Trigonal CsNaMoCl6 from first principles

The starting structure is a calculated one from the Alexandria database (agm005073898).

How was it computed?
Structure relaxed by r2SCAN in the program VASP. Relaxed separately: PBEsol (GPAW) and the machine-learned potential SevenNet-0.

Computing times, on virtual CPUs of a shared AMD EPYC server
Method | k-points | One run
r2SCAN (VASP) | 6×6×5 | not given
r2SCAN (GPAW) | 6×6×5 | 11 min on 8 CPUs
PBEsol (GPAW) | 6×6×5 | 2.7 min on 6 CPUs
mBEEF (VASP) | 6×6×5 | not given
SevenNet-0 | n/a | under 1 s on 1 CPU
PBEsol+DMFT (w2dynamics) | 6×6×4 | not given
One run is the wall time to compute the 9-atom cell from scratch, at fixed geometry with those k-points, plus any analysis of its bands, orbitals and charges, which differs between methods. DMFT's k-points and times are for primitive cells, which can have fewer atoms, and one run covers its bands and all the iterations of its loop.

r2SCAN tends to overstate a metal's moments. r2SCAN often misses the gap of magnetic compounds like this one. The density of states is a broadened average over interpolated bands, and can be 20% or more from the value at the Fermi level itself. The spins were started parallel, and another order may lie lower.

Where are the atoms?
{"space_group": "P312 (No. 149)", "abc_angstrom": [6.802, 6.802, 7.608], "angles": [90, 90, 120], "sites": [["Na", "1d", 0.3333, 0.6667, 0.5], ["Cl", "6l", 0.655, 0.0411, 0.3174], ["Mo", "1f", 0.6667, 0.3333, 0.5], ["Cs", "1a", 0, 0, 0]]}

What is known of its stability?
At 0 K, SevenNet-0 finds almost no stiffness against one strain.

What does the calculation predict?
Property | Method and value
Formation energy (eV/atom) | r2SCAN gives −1.600, PBEsol gives −1.404, SevenNet-0 gives −1.462
Spin moment per atom (μB) | r2SCAN gives 0.22, PBEsol gives 0.22
Volume per atom (Å³) | r2SCAN gives 33.87, PBEsol gives 32.84, SevenNet-0 gives 33.70
Density of states at E_F (states/eV per atom) | r2SCAN gives 0.82, PBEsol gives 0.81

It has no band gap in r2SCAN, and the states at the Fermi level are mainly Mo d. In GPAW, r2SCAN gives a density of states at E_F of 0.73 states/eV per atom. The hybrid HSE06 in the program VASP has no result, as it failed a test of convergence. Dynamical mean-field theory (PBEsol+DMFT in w2dynamics; U = 3.7 eV and J = 0.53 eV on Mo d; a static U of 4 eV on Cl p) describes the paramagnet at 600 K. Such results depend on U and J, and some true Mott insulators stay metals. The paramagnet is a bad metal, in which d electrons of Mo scatter too strongly to form quasiparticles, so it has no mass enhancement. It has unscreened d moments of up to 1.9 μB.